Relaxed structures: W2SeTe3

One point defect at a time was put into W2SeTe3: Se vacancy (site 1 of 2); W vacancy (site 3 of 4); H interstitial. The perfect cell has 24 atoms. Its lattice was held, and the atoms relaxed.

W2SeTe3 (Pm), relaxed in r2SCAN+D3(BJ):
{"group": "Pm", "cell": {"a": 6.252, "b": 3.431, "c": 13.97, "beta": 90.04}, "sites": [["Se", "1a", 0.1039, 0, 0.3591], ["Se", "1b", 0.2643, 0.5, 0.6246], ["Te", "1a", 0.3879, 0, 0.8863], ["Te", "1a", 0.737, 0, 0.1419], ["Te", "1a", 0.7548, 0, 0.5985], ["Te", "1b", 0.2462, 0.5, 0.0998], ["Te", "1b", 0.6094, 0.5, 0.3853], ["Te", "1b", 0.8969, 0.5, 0.8441], ["W", "1a", 0.3584, 0, 0.4997], ["W", "1a", 0.9962, 0, 0.9861], ["W", "1b", 0.0069, 0.5, 0.4839], ["W", "1b", 0.6382, 0.5, 0.0001]]}

A neutral Se vacancy (site 1 of 2) in W2SeTe3 (Pm), 24-atom cell, relaxed in r2SCAN+D3(BJ):
23
Lattice="0 -6.8623 0 6.2522 -3.4312 -0.0026 -0.004 3.4312 13.9705" pbc="T T T"
W 2.196 -5.147 0.027
W 2.195 -1.716 0.038
W 6.21 -6.86 0.22
W 6.21 -3.434 0.22
Te 3.763 -6.859 1.621
Te 3.763 -3.434 1.621
Te 0.576 -5.147 2.203
Te 0.553 -1.716 2.217
Se 4.638 -1.716 5.238
Te 1.599 -3.45 5.572
Te 1.599 0.019 5.572
W 4.096 -6.813 6.978
W 4.096 -3.48 6.978
W 6.244 -5.147 7.156
W 0.011 1.716 7.18
Te 2.575 -1.716 8.543
Te 2.509 -5.147 8.567
Se 5.673 -6.852 8.928
Se 5.673 -3.442 8.928
Te 1.582 -3.434 12.019
Te 1.582 0.003 12.019
Te 4.641 -5.147 12.607
Te 4.644 -1.716 12.6

A neutral Se vacancy (site 1 of 2) in W2SeTe3 (Pm), 24-atom cell, relaxed in PBE+D3(BJ):
23
Lattice="0 -6.8147 0 6.2504 -3.4073 -0.0012 -0.0013 3.4073 13.4445" pbc="T T T"
W 2.199 -5.111 0.017
W 2.196 -1.704 0.036
W 6.202 -6.811 0.207
W 6.202 -3.411 0.207
Te 3.77 -6.809 1.624
Te 3.77 -3.413 1.624
Te 0.585 -5.111 2.206
Te 0.542 -1.704 2.228
Se 4.644 -1.704 4.952
Te 1.62 -3.427 5.309
Te 1.62 0.019 5.309
W 4.1 -6.761 6.705
W 4.1 -3.461 6.705
W 6.247 -5.111 6.897
W 0.02 1.704 6.913
Te 2.5 -5.111 8.296
Te 2.568 -1.704 8.265
Se 5.654 -6.808 8.682
Se 5.654 -3.414 8.682
Te 1.586 -3.412 11.468
Te 1.586 0.005 11.468
Te 4.639 -1.704 12.049
Te 4.631 -5.111 12.061

A neutral W vacancy (site 3 of 4) in W2SeTe3 (Pm), 24-atom cell, relaxed in r2SCAN+D3(BJ):
23
Lattice="0 -6.8623 0 6.2522 -3.4312 -0.0026 -0.004 3.4312 13.9705" pbc="T T T"
W 2.26 -1.716 0.017
Te 3.731 -6.794 1.61
Te 3.731 -3.499 1.61
Te 0.141 -5.147 1.8
Te 0.627 -1.716 2.147
Se 4.677 -5.147 5.319
Se 4.676 -1.716 5.323
Te 1.628 -3.44 5.664
Te 1.628 0.009 5.664
W 4.099 -6.86 7.072
W 4.099 -3.434 7.072
W 0.056 -1.716 7.269
W 0.048 1.716 7.281
Te 2.519 -5.147 8.686
Te 2.523 -1.716 8.657
Se 5.724 -6.858 9.021
Se 5.724 -3.436 9.021
Te 4.702 -1.716 12.098
Te 1.699 -3.283 12.188
Te 1.699 -0.148 12.188
Te 4.714 -5.147 12.542
W 6.004 -3.067 13.95
W 6.004 -0.364 13.95

A neutral W vacancy (site 3 of 4) in W2SeTe3 (Pm), 24-atom cell, relaxed in PBE+D3(BJ):
23
Lattice="0 -6.8147 0 6.2504 -3.4073 -0.0012 -0.0013 3.4073 13.4445" pbc="T T T"
W 2.249 -1.704 0.02
Te 3.712 -6.742 1.612
Te 3.712 -3.48 1.612
Te 0.232 -5.111 1.79
Te 0.631 -1.704 2.167
Se 4.68 -5.111 5.035
Se 4.683 -1.704 5.038
Te 1.644 -3.421 5.39
Te 1.644 0.013 5.39
W 4.1 -6.812 6.806
W 4.1 -3.41 6.806
W 0.068 -1.704 6.993
W 0.057 1.704 7.014
Te 2.513 -5.111 8.428
Te 2.516 -1.704 8.378
Se 5.722 -6.808 8.77
Se 5.722 -3.414 8.77
Te 1.693 -3.263 11.639
Te 4.665 -1.704 11.58
Te 1.693 -0.144 11.639
Te 4.696 -5.111 12.016
W 5.997 -3.054 13.431
W 5.997 -0.353 13.431

A neutral H interstitial in W2SeTe3 (Pm), 24-atom cell, relaxed in r2SCAN+D3(BJ):
25
Lattice="0 -6.8623 0 6.2522 -3.4312 -0.0026 -0.004 3.4312 13.9705" pbc="T T T"
W 0.004 -3.452 0.148
W 0.027 -0.021 0.123
H 1.763 -3.452 0.517
Te 3.841 -6.883 1.57
Te 3.872 -3.452 1.562
Te 0.635 -5.2 2.141
Te 0.635 -1.704 2.141
Se 4.597 -5.167 5.191
Se 4.597 -1.737 5.191
Te 1.529 -3.452 5.555
Te 1.532 -0.021 5.558
W 4.009 -6.883 6.935
W 4.007 -3.452 6.936
W 6.205 -5.165 7.154
W 6.205 -1.739 7.154
Te 2.437 -5.169 8.533
Te 2.437 -1.735 8.533
Se 5.599 -6.883 8.897
Se 5.597 -3.452 8.9
Te 1.614 -3.452 11.903
Te 1.644 -0.021 11.934
Te 4.715 -5.164 12.511
Te 4.715 -1.74 12.511
W 2.279 -1.81 13.927
W 2.279 1.768 13.927

A neutral H interstitial in W2SeTe3 (Pm), 24-atom cell, relaxed in PBE+D3(BJ):
25
Lattice="0 -6.8147 0 6.2504 -3.4073 -0.0012 -0.0013 3.4073 13.4445" pbc="T T T"
W 6.238 -6.835 0.137
W 0.003 -0.021 0.108
H 1.749 -3.428 0.518
Te 3.843 -6.835 1.587
Te 3.859 -3.428 1.557
Te 0.632 -5.165 2.144
Te 0.632 -1.691 2.144
Se 4.614 -5.129 4.915
Se 4.614 -1.727 4.915
Te 1.551 -3.428 5.294
Te 1.555 -0.021 5.299
W 4.016 -6.835 6.672
W 4.013 -3.428 6.677
W 6.221 -5.129 6.899
W 6.221 -1.727 6.899
Te 2.443 -5.133 8.271
Te 2.443 -1.723 8.271
Se 5.59 -6.835 8.656
Se 5.591 -3.428 8.661
Te 1.592 -3.428 11.346
Te 1.646 -0.021 11.402
Te 4.7 -5.126 11.963
Te 4.7 -1.73 11.963
W 2.284 -1.818 13.395
W 2.284 1.776 13.395
